Relaxed structures: ZrSnS2Se2

Sheets with different numbers of (100) layers were taken from layered ZrSnS2Se2, stacked as in the bulk. Indices refer to the conventional cell of the ordered crystal (P2/m). Each sheet stands free in vacuum, and its atoms and in-plane lattice relaxed.

ZrSnS2Se2 (P2/m), relaxed in LDA (our DFT code):
{"group": "P2/m", "cell": {"a": 5.762, "b": 3.668, "c": 6.552, "beta": 94.3}, "sites": [["S", "2m", 0.2465, 0, 0.6728], ["Se", "2n", 0.2767, 0.5, 0.183], ["Sn", "1a", 0, 0, 0], ["Zr", "1f", 0, 0.5, 0.5]]}

A sheet of ZrSnS2Se2 (P2/m), 1 layer, relaxed in PBE+D3(BJ) (VASP):
6
Lattice="3.7051 0 0 0 6.5642 0 0 0 16.22" pbc="T T F"
Se 1.853 5.502 6.478
S 0 2.242 6.678
Sn 0 0 8.11
Zr 1.853 3.282 8.11
S 0 4.322 9.542
Se 1.853 1.062 9.742

A sheet of ZrSnS2Se2 (P2/m), 1 layer, relaxed in LDA (our DFT code):
6
Lattice="3.641 0 0 0 6.515 0 0 0 16.22" pbc="T T F"
Se 1.821 5.444 6.501
S 0 2.213 6.697
Sn 0 0 8.11
Zr 1.821 3.257 8.11
S 0 4.302 9.523
Se 1.821 1.071 9.719

A sheet of ZrSnS2Se2 (P2/m), 2 layers, relaxed in PBE+D3(BJ) (VASP):
12
Lattice="3.7023 0 0 0 6.5735 0 0 0 22.0782" pbc="T T F"
Se 1.851 5.497 6.444
S 0 2.279 6.636
Sn 0 0.045 8.028
Zr 1.851 3.288 8.113
S 0 4.34 9.511
Se 1.851 1.057 9.691
Se 1.851 5.136 12.387
S 0 1.852 12.567
Zr 1.851 2.904 13.965
Sn 0 6.147 14.05
S 0 3.913 15.442
Se 1.851 0.695 15.634

A sheet of ZrSnS2Se2 (P2/m), 2 layers, relaxed in LDA (our DFT code):
12
Lattice="3.6565 0 0 0 6.5199 0 0 0 22.0782" pbc="T T F"
Se 1.828 5.471 6.541
S 0 2.308 6.723
Sn 0 0.099 8.069
Zr 1.828 3.294 8.202
S 0 4.353 9.566
Se 1.828 1.075 9.734
Se 1.828 5.066 12.344
S 0 1.788 12.512
Zr 1.828 2.847 13.876
Sn 0 6.043 14.009
S 0 3.834 15.355
Se 1.828 0.67 15.537

A sheet of ZrSnS2Se2 (P2/m), 3 layers, relaxed in PBE+D3(BJ) (VASP):
18
Lattice="3.7055 0 0 0 6.5761 0 0 0 27.9363" pbc="T T F"
Se 1.853 5.473 6.434
S 0 2.241 6.623
Sn 0 0.001 8.029
Zr 1.853 3.255 8.084
S 0 4.302 9.494
Se 1.853 1.03 9.678
Se 1.853 5.123 12.352
S 0 1.882 12.531
Zr 1.853 2.907 13.968
Sn 0 6.195 13.968
S 0 3.932 15.406
Se 1.853 0.691 15.584
Se 1.853 4.783 18.259
S 0 1.511 18.442
Zr 1.853 2.558 19.852
Sn 0 5.813 19.908
S 0 3.573 21.313
Se 1.853 0.341 21.502

A sheet of ZrSnS2Se2 (P2/m), 3 layers, relaxed in LDA (our DFT code):
18
Lattice="3.6635 0 0 0 6.531 0 0 0 27.9363" pbc="T T F"
Se 1.832 5.499 6.609
S 0 2.287 6.787
Sn 0 0.069 8.177
Zr 1.832 3.302 8.216
S 0 4.345 9.617
Se 1.832 1.106 9.8
Se 1.832 5.082 12.374
S 0 1.867 12.547
Zr 1.832 2.887 13.968
Sn 0 6.152 13.968
S 0 3.906 15.39
Se 1.832 0.692 15.563
Se 1.832 4.668 18.136
S 0 1.429 18.319
Zr 1.832 2.471 19.721
Sn 0 5.704 19.759
S 0 3.487 21.149
Se 1.832 0.274 21.327
